Tetragonal Rb2PdBr4 from first principles

This crystal was derived from Rb2PdH4 (I4/mmm) by replacing H by Br.

Method
The geometry is from HSE06 (our DFT code, 420 eV cutoff) under symmetry constraints. Single-point runs followed with LAK (VASP). Values from r2SCAN (our DFT code) and the machine-learned potential SevenNet-0 follow a separate relaxation.

Computing times, on virtual CPUs of a shared AMD EPYC server
Method | k-points | One run
HSE06 (our DFT code) | 5×5×5 | 46 s on 4 CPUs
r2SCAN (our DFT code) | 5×5×5 | 62 s on 1 CPU
LAK (VASP) | 5×5×5 | not given
HISS (our DFT code) | 2×2×2 | 33 s on 1 CPU
SevenNet-0 | n/a | under 1 s on 1 CPU
One run is the wall time to compute the 7-atom cell from scratch, at fixed geometry with those k-points, plus any analysis of its bands, orbitals and charges, which differs between methods. Semilocal runs correct the energies, forces and stresses of HISS (our DFT code) for a coarse k-mesh, and a single run's time leaves them out.

The formation energy's elemental references include the Br2 molecule.

Structure
The crystal is tetragonal (I4/mmm). Its primitive cell in extended XYZ format, in Å:
7
Lattice="-3.8581 3.8581 4.6038 3.8581 -3.8581 4.6038 3.8581 3.8581 -4.6038" pbc="T T T"
Br 1.732 1.732 0
Br 2.126 2.126 4.604
Br 2.126 -2.126 4.604
Br -2.126 2.126 4.604
Rb 0 3.858 2.302
Rb 3.858 0 2.302
Pd 0 0 0

Rb has 8 Br at 3.58 Å; Pd has 4 Br at 2.45 Å.

Properties
Property | Method and value
Band gap (eV) | HSE06 gives 2.88, r2SCAN gives 1.64, LAK gives 1.83
Formation energy (eV/atom) | HSE06 gives −1.413, r2SCAN gives −1.469, SevenNet-0 gives −1.314
Volume per atom (Å³) | HSE06 gives 39.16, r2SCAN gives 37.77, SevenNet-0 gives 39.76
Bulk modulus (GPa) | SevenNet-0 gives 8
Harmonic-mean electron mass (m_e) | r2SCAN gives 1.005
Shear modulus (GPa) | SevenNet-0 gives 3
Debye temperature from elasticity (K) | SevenNet-0 gives 94

In HSE06 the gap is nearly direct. Local-orbital PBEsol in the program SIESTA disagrees on the Debye temperature from elasticity, giving 134 K. PBEsol in the program VASP disagrees on the Debye temperature from elasticity, giving 123 K.

Stability
At 0 K, HSE06 finds no imaginary vibration at the zone centre.